Trigonal Ni2InSn2 from first principles

Ni2InSn2 was built from Ni2InGa2 (P-3m1) by replacing Ga by Sn.

The geometry is from r2SCAN (our DFT code, 500 eV cutoff) under symmetry constraints. Values from PBEsol (our DFT code) follow a separate relaxation.

Computing times, on virtual CPUs of a shared AMD EPYC server
Method | k-points | One run
r2SCAN (our DFT code) | 10×10×8 | 44 s on 1 CPU
PBEsol (our DFT code) | 10×10×8 | 38 s on 1 CPU
HLE17 (VASP) | 10×10×8 | not given
r2SCAN+rVV10 (our DFT code) | 10×10×8 | 25 s on 1 CPU
HSE06 (our DFT code) | 8×8×7 | 32 s on 6 CPUs
HSE12s (our DFT code) | 8×8×7 | 40 s on 6 CPUs
PBEsol+DMFT (w2dynamics) | 12×12×8 | not given
One run is the wall time to compute the 5-atom cell from scratch, at fixed geometry with those k-points, plus any analysis of its bands, orbitals and charges, which differs between methods. DMFT's k-points and times are for primitive cells, which can have fewer atoms, and one run covers its bands and all the iterations of its loop.

The properties listed below are for a state with no moment on Ni. The plasma energy is the unscreened one, from the bands' slopes on the Fermi surface, which was sampled on a fine grid of its own, and not on the k-mesh. It is not the plasmon's energy, which is shifted by transitions between bands. Among metals that have been measured, Drude fits to optical data mostly come within 10% of such values for simple and noble metals. They are up to about 40% lower for transition metals and their compounds, and lower still for strongly correlated ones. The mean over directions is a root mean square. The resistivity is only the part that phonons cause in a perfect, ordered crystal, by the Boltzmann equation with harmonic phonons and no thermal expansion. In tests, half of 74 compounds measured 1.1 to 2 times r2SCAN's value, or 1.2 to 2.1 times PBEsol's, in part from their defects. A quarter measured more, carbides often several times as much, and a few about a third less than was computed. The mean over directions is the inverse of the mean conductivity, and is near a polycrystal's value.

Property | Method and value
Formation energy (eV/atom) | r2SCAN gives −0.071, PBEsol gives −0.145
Volume per atom (Å³) | r2SCAN gives 18.12, PBEsol gives 17.90
Resistivity from phonons at 300 K (mean over directions), in μΩ cm | r2SCAN gives 26.44, PBEsol gives 25.32
Drude plasma energy (mean over directions), in eV | r2SCAN gives 5.71, PBEsol gives 5.85

It has no band gap in r2SCAN. It has none in HSE06 or HSE12s either. Dynamical mean-field theory (PBEsol+DMFT in w2dynamics; U = 8.5 eV and J = 0.93 eV on Ni d) describes the paramagnet at 600 K. Such results depend on U and J. The paramagnet is a Fermi liquid. It has a mass enhancement of 1.2 and no large unscreened d moment.

At 0 K, r2SCAN finds no imaginary vibration in a supercell of 240 atoms.

Trigonal, P-3m1 (No. 164), with a = 4.429 Å, c = 5.335 Å
Ni 2d (1/3, 2/3, 0.173)
Sn 2d (2/3, 1/3, 0.334)
In 1a (0, 0, 0)